Relaxed structures: Ni

In pure Ni, one Ni atom in 27 was replaced by Mg, V or W. All runs used one cell of 27 atoms, in which the atoms and the lattice relaxed.

Ni (Fm-3m), spin-polarized, relaxed in BEEF-vdW (VASP):
{"group": "Fm-3m", "cell": {"a": 3.536}, "sites": [["Ni", "4a", 0, 0, 0]]}

Mg substituting for Ni in Ni (Fm-3m), 1 in 27, spin-polarized, relaxed in PBEsol (our DFT code):
{"group": "Fm-3m", "cell": {"a": 10.444}, "sites": [["Mg", "4a", 0, 0, 0], ["Ni", "24e", 0, 0, 0.3324], ["Ni", "32f", 0.1667, 0.1667, 0.3333], ["Ni", "48h", 0, 0.1686, 0.1686]]}

Mg substituting for Ni in Ni (Fm-3m), 1 in 27, spin-polarized, relaxed in BEEF-vdW (VASP):
{"group": "Fm-3m", "cell": {"a": 10.663}, "sites": [["Mg", "4a", 0, 0, 0], ["Ni", "24e", 0, 0, 0.3324], ["Ni", "32f", 0.1667, 0.1667, 0.3333], ["Ni", "48h", 0, 0.1685, 0.1685]]}

Mg substituting for Ni in Ni (Fm-3m), 1 in 27, spin-polarized, relaxed in HSE06 (our DFT code) (doubtful):
{"group": "Fm-3m", "cell": {"a": 10.662}, "sites": [["Mg", "4a", 0, 0, 0], ["Ni", "24e", 0, 0, 0.3358], ["Ni", "32f", 0.1672, 0.1672, 0.3328], ["Ni", "48h", 0, 0.1682, 0.1682]]}

V substituting for Ni in Ni (Fm-3m), 1 in 27, spin-polarized, relaxed in PBEsol (our DFT code):
{"group": "Fm-3m", "cell": {"a": 10.404}, "sites": [["Ni", "24e", 0, 0, 0.3333], ["Ni", "32f", 0.1668, 0.1668, 0.3332], ["Ni", "48h", 0, 0.1661, 0.1661], ["V", "4a", 0, 0, 0]]}

V substituting for Ni in Ni (Fm-3m), 1 in 27, spin-polarized, relaxed in BEEF-vdW (VASP) (doubtful):
{"group": "Fm-3m", "cell": {"a": 10.617}, "sites": [["Ni", "24e", 0, 0, 0.3334], ["Ni", "32f", 0.1668, 0.1668, 0.3332], ["Ni", "48h", 0, 0.1659, 0.1659], ["V", "4a", 0, 0, 0]]}

W substituting for Ni in Ni (Fm-3m), 1 in 27, spin-polarized, relaxed in PBEsol (our DFT code):
{"group": "Fm-3m", "cell": {"a": 10.445}, "sites": [["Ni", "24e", 0, 0, 0.3337], ["Ni", "32f", 0.1668, 0.1668, 0.3332], ["Ni", "48h", 0, 0.1673, 0.1673], ["W", "4a", 0, 0, 0]]}

W substituting for Ni in Ni (Fm-3m), 1 in 27, spin-polarized, relaxed in BEEF-vdW (VASP):
{"group": "Fm-3m", "cell": {"a": 10.657}, "sites": [["Ni", "24e", 0, 0, 0.3338], ["Ni", "32f", 0.1668, 0.1668, 0.3332], ["Ni", "48h", 0, 0.167, 0.167], ["W", "4a", 0, 0, 0]]}

W substituting for Ni in Ni (Fm-3m), 1 in 27, spin-polarized, relaxed in HSE06 (our DFT code) (doubtful):
{"group": "Fm-3m", "cell": {"a": 10.602}, "sites": [["Ni", "24e", 0, 0, 0.3375], ["Ni", "32f", 0.1675, 0.1675, 0.3325], ["Ni", "48h", 0, 0.1662, 0.1662], ["W", "4a", 0, 0, 0]]}
